Relaxed structures: Ta2W3MoN6

One point defect at a time was put into Ta2W3MoN6: N vacancy (next to 1 Ta and 5 W); W-on-Ta antisite (site 2 of 2). The perfect cell has 36 atoms. Its lattice was held, and the atoms relaxed.

A neutral N vacancy (next to 1 Ta and 5 W) in Ta2W3MoN6 (Cm), 36-atom cell, relaxed in r2SCAN:
35
Lattice="3.3084 0 -6.8475 -6.2673 4.3335 -0.0414 6.2673 4.3335 0.0414" pbc="T T T"
W 1.976 2.889 -6.296
W 1.954 5.804 -6.26
W 8.221 4.307 -6.219
N 3.59 1.454 -6.062
N 3.59 4.324 -6.062
N 3.571 7.222 -6.051
W -0.652 2.889 -5.155
W -0.649 5.776 -5.163
W 5.618 4.335 -5.122
N 1.013 1.432 -4.98
N 1.013 4.346 -4.98
W 2.976 1.43 -3.991
W 2.976 4.348 -3.991
W 2.995 7.222 -3.966
N 4.604 2.889 -3.814
N -1.641 4.344 -3.843
N 4.626 5.767 -3.802
Ta 0.325 1.438 -2.878
Ta 0.325 4.34 -2.878
Ta 0.349 7.222 -2.931
N 1.984 2.889 -2.684
N -4.275 4.331 -2.725
N 1.992 5.78 -2.684
Mo 3.984 2.889 -1.692
Mo -2.3 4.331 -1.732
Mo 3.968 5.78 -1.69
N -0.628 2.889 -1.517
N 5.628 4.319 -1.487
N -0.639 5.792 -1.528
Ta -4.939 4.33 -0.586
Ta 1.348 2.889 -0.545
Ta 1.328 5.782 -0.544
N -3.299 2.889 -0.374
N -3.292 5.774 -0.357
N 2.975 4.337 -0.315

A neutral N vacancy (next to 1 Ta and 5 W) in Ta2W3MoN6 (Cm), 36-atom cell, relaxed in PBEsol:
35
Lattice="3.2948 0 -6.8184 -6.2403 4.3108 -0.0406 6.2403 4.3108 0.0406" pbc="T T T"
W 1.968 2.874 -6.268
W 8.192 4.29 -6.198
W 1.952 5.768 -6.239
N 3.579 1.445 -6.037
N 3.579 4.303 -6.037
N 3.554 7.185 -6.026
W -0.648 2.874 -5.135
W 5.591 4.314 -5.101
W -0.65 5.745 -5.141
N 1.005 1.421 -4.959
N 1.005 4.327 -4.959
W 2.964 1.423 -3.973
W 2.964 4.325 -3.973
W 2.982 7.185 -3.95
N 4.593 2.874 -3.799
N -1.639 4.318 -3.823
N 4.601 5.74 -3.783
Ta 0.323 1.431 -2.864
Ta 0.323 4.317 -2.864
Ta 0.343 7.185 -2.911
N 1.981 2.874 -2.67
N -4.255 4.306 -2.712
N 1.985 5.753 -2.672
Mo 3.966 2.874 -1.682
Mo -2.291 4.309 -1.723
Mo 3.949 5.749 -1.682
N -0.633 2.874 -1.51
N 5.598 4.297 -1.479
N -0.643 5.761 -1.519
Ta -4.917 4.308 -0.584
Ta 1.341 2.874 -0.544
Ta 1.323 5.751 -0.543
N -3.279 2.874 -0.377
N -3.271 5.746 -0.359
N 2.969 4.313 -0.318

A neutral W-on-Ta antisite (site 2 of 2) in Ta2W3MoN6 (Cm), 36-atom cell, relaxed in r2SCAN:
36
Lattice="3.3084 0 -6.8475 -6.2673 4.3335 -0.0414 6.2673 4.3335 0.0414" pbc="T T T"
W 1.98 2.889 -6.294
W 1.982 5.781 -6.287
W 8.249 4.331 -6.246
N 3.595 1.446 -6.069
N 3.595 4.332 -6.069
N 3.617 7.222 -6.078
W -0.659 2.889 -5.159
W -0.669 5.789 -5.163
W 5.599 4.322 -5.122
N 1.009 1.444 -4.969
N 1.009 4.334 -4.969
N 1.019 7.222 -4.971
W 2.972 1.446 -3.988
W 2.972 4.332 -3.988
W 2.98 7.222 -3.99
N 4.609 2.889 -3.804
N -1.641 4.333 -3.849
N 4.626 5.778 -3.808
Ta 0.324 1.449 -2.869
Ta 0.324 4.329 -2.869
Ta 0.322 7.222 -2.873
N 1.973 2.889 -2.685
N -4.291 4.338 -2.718
N 1.976 5.774 -2.676
Mo 3.96 2.889 -1.692
Mo -2.299 4.331 -1.731
Mo 3.968 5.781 -1.69
N -0.6 2.889 -1.523
N 5.654 4.337 -1.481
N -0.614 5.775 -1.522
Ta -4.926 4.347 -0.588
W 1.341 2.889 -0.547
Ta 1.341 5.764 -0.546
N -3.312 2.889 -0.366
N -3.312 5.791 -0.359
N 2.955 4.321 -0.318

A neutral W-on-Ta antisite (site 2 of 2) in Ta2W3MoN6 (Cm), 36-atom cell, relaxed in PBEsol:
36
Lattice="3.2948 0 -6.8184 -6.2403 4.3108 -0.0406 6.2403 4.3108 0.0406" pbc="T T T"
W 1.973 2.874 -6.267
W 1.975 5.749 -6.263
W 8.215 4.309 -6.222
N 3.604 7.185 -6.051
N 3.583 1.44 -6.043
N 3.583 4.308 -6.043
W -0.654 2.874 -5.139
W 5.577 4.301 -5.103
W -0.663 5.758 -5.144
N 1.015 7.185 -4.951
N 1.003 1.436 -4.948
N 1.003 4.312 -4.948
W 2.96 1.438 -3.969
W 2.96 4.31 -3.969
W 2.968 7.185 -3.97
N 4.588 2.874 -3.785
N -1.638 4.311 -3.828
N 4.602 5.748 -3.787
Ta 0.322 1.441 -2.856
Ta 0.322 4.307 -2.856
Ta 0.32 7.185 -2.862
N 1.967 2.874 -2.666
N -4.268 4.314 -2.704
N 1.972 5.745 -2.663
Mo 3.945 2.874 -1.683
Mo -2.291 4.31 -1.723
Mo 3.95 5.748 -1.682
N -0.61 2.874 -1.512
N 5.62 4.313 -1.473
N -0.621 5.746 -1.514
Ta -4.907 4.324 -0.585
W 1.335 2.874 -0.545
Ta 1.334 5.734 -0.544
N -3.289 2.874 -0.372
N -3.289 5.76 -0.367
N 2.951 4.298 -0.326
